Crystal record: TaTiCo3Ru3 (Pm)

TaTiCo3Ru3 was modelled from TaNbCo6 (Pmm2) by replacing Nb by Ti, then replacing 50% of the Co by Ru in an ordered pattern.

Structure relaxed by r2SCAN in our DFT code. Also run on that structure: the hybrid HSE06 (our DFT code). Relaxed separately: PBEsol (our DFT code) and the machine-learned potential SevenNet-0.

Computing times, on virtual CPUs of a shared AMD EPYC server
Method | k-points | One run
r2SCAN (our DFT code) | 9×7×8 | 4.1 min on 1 CPU
r2SCAN (VASP) | 9×7×8 | not given
PBEsol (our DFT code) | 9×7×8 | 2.4 min on 1 CPU
r2SCAN+rVV10 (our DFT code) | 9×7×8 | 2.2 min on 1 CPU
HSE06 (our DFT code) | 7×6×7 | 2.5 min on 6 CPUs
SevenNet-0 | n/a | under 1 s on 1 CPU
One run is the wall time to compute the 8-atom cell from scratch, at fixed geometry with those k-points, plus any analysis of its bands, orbitals and charges, which differs between methods.

The properties listed below are for a state with no moment on Co. HSE06 tends to make a metal's bands too wide and its moments too large, so a GGA is often nearer to measurement. The density of states is a broadened average over interpolated bands, and can be 20% or more from the value at the Fermi level itself.

The crystal is monoclinic, Pm (No. 6), with a = 4.619 Å, b = 4.229 Å, c = 5.300 Å, β = 90.9°. Its sites are Ru 1a (0.027, 0, 0.494), 1b (0.656, 1/2, 0.006), 1a (0.515, 0, 0.259); Co 1a (0.509, 0, 0.748), 1b (0.197, 1/2, 0.737), 1b (0.180, 1/2, 0.254); Ti 1b (0.693, 1/2, 0.521); Ta 1a (0.019, 0, 0.982).

At 0 K, PBEsol finds no imaginary vibration at the zone centre. Its r2SCAN energy of mixing from TaTiCo6 and TaTiRu6 in the Pmm2 structure is +76 meV/atom.

Formation energy (eV/atom): r2SCAN gives −0.078, PBEsol gives −0.179, SevenNet-0 gives −0.258
Volume per atom (Å³): r2SCAN gives 12.94, PBEsol gives 12.77, SevenNet-0 gives 13.28
Bulk modulus (GPa): SevenNet-0 gives 217
Density of states within 0.4 eV of E_F (states/eV per atom): r2SCAN gives 1.15, HSE06 gives 0.72, PBEsol gives 1.22

It has no band gap in r2SCAN, and the states at the Fermi level are mainly Co d and Ru d. It has none in HSE06 either.